Relaxed structures: Si

One point defect at a time was put into pure Si: Si vacancy; O interstitial; H interstitial. The perfect cell has 36 atoms. Its lattice was held, and the atoms relaxed.

A neutral Si vacancy in Si (P63/mmc), 36-atom cell, relaxed in PBE (VASP):
{"group": "R3m", "cell": {"a": 11.551, "c": 19.09}, "sites": [["Si", "3a", 0, 0, 0.0217], ["Si", "3a", 0, 0, 0.2431], ["Si", "3a", 0, 0, 0.3679], ["Si", "3a", 0, 0, 0.5778], ["Si", "3a", 0, 0, 0.7023], ["Si", "9b", 0.2142, 0.1071, 0.8712], ["Si", "9b", 0.2171, 0.1086, 0.0733], ["Si", "9b", 0.2208, 0.1104, 0.1997], ["Si", "9b", 0.2212, 0.1106, 0.5347], ["Si", "9b", 0.2215, 0.1108, 0.7462], ["Si", "9b", 0.2219, 0.1109, 0.4103], ["Si", "18c", 0.0005, 0.3335, 0.3685], ["Si", "18c", 0.0008, 0.3315, 0.9101]]}

A neutral O interstitial in Si (P63/mmc), 36-atom cell, relaxed in PBE (VASP):
37
Lattice="0 6.6692 6.3632 -5.7757 3.3346 -6.3632 -5.7757 -3.3346 6.3632" pbc="T T T"
Si -3.9 2.218 -3.618
Si -5.796 5.521 -3.635
Si -7.693 2.218 -3.194
Si -1.938 1.166 -0.561
Si -5.73 7.755 -0.617
Si -3.877 4.445 -0.422
Si -9.648 1.097 -0.347
Si -5.748 1.096 -0.305
Si -7.7 4.472 -0.347
Si -7.704 2.225 0.414
Si -3.82 2.222 0.39
Si -5.78 5.61 0.372
Si -9.605 5.593 2.728
Si -5.796 5.603 2.746
Si -1.926 5.558 2.706
Si -5.757 -1.111 2.754
Si -7.71 2.228 2.786
Si -3.841 2.207 2.754
Si -3.881 4.445 3.455
Si -9.641 1.104 3.556
Si -5.776 1.111 3.558
Si -7.702 4.463 3.556
Si -1.932 1.171 3.67
Si -5.726 7.752 3.725
Si -3.904 4.43 5.802
Si -5.767 1.107 5.941
Si -7.713 4.47 5.941
Si -1.917 5.553 6.306
Si -5.81 -1.127 6.727
Si -7.71 2.228 6.694
Si -3.854 2.261 6.727
Si -9.673 5.535 6.735
Si -5.759 5.532 6.754
O -1.754 5.459 7.919
Si -5.742 1.092 9.776
Si -7.715 4.474 9.818
Si -3.906 4.422 10.033

A neutral H interstitial in Si (P63/mmc), 36-atom cell, relaxed in PBE (VASP):
{"group": "C2/m", "cell": {"a": 14.368, "b": 11.551, "c": 9.218, "beta": 106.0}, "sites": [["H", "2d", 0, 0.5, 0.5], ["Si", "4i", 0.034, 0, 0.1321], ["Si", "4i", 0.0905, 0, 0.7422], ["Si", "4i", 0.1039, 0.5, 0.6244], ["Si", "4i", 0.1314, 0.5, 0.2045], ["Si", "4i", 0.208, 0.5, 0.4677], ["Si", "4i", 0.2437, 0, 0.9216], ["Si", "8j", 0.0348, 0.334, 0.1314], ["Si", "8j", 0.0762, 0.1672, 0.5897], ["Si", "8j", 0.0919, 0.3288, 0.7497], ["Si", "8j", 0.1313, 0.1666, 0.2002], ["Si", "8j", 0.1993, 0.1687, 0.464], ["Si", "8j", 0.2444, 0.3335, 0.9256]]}
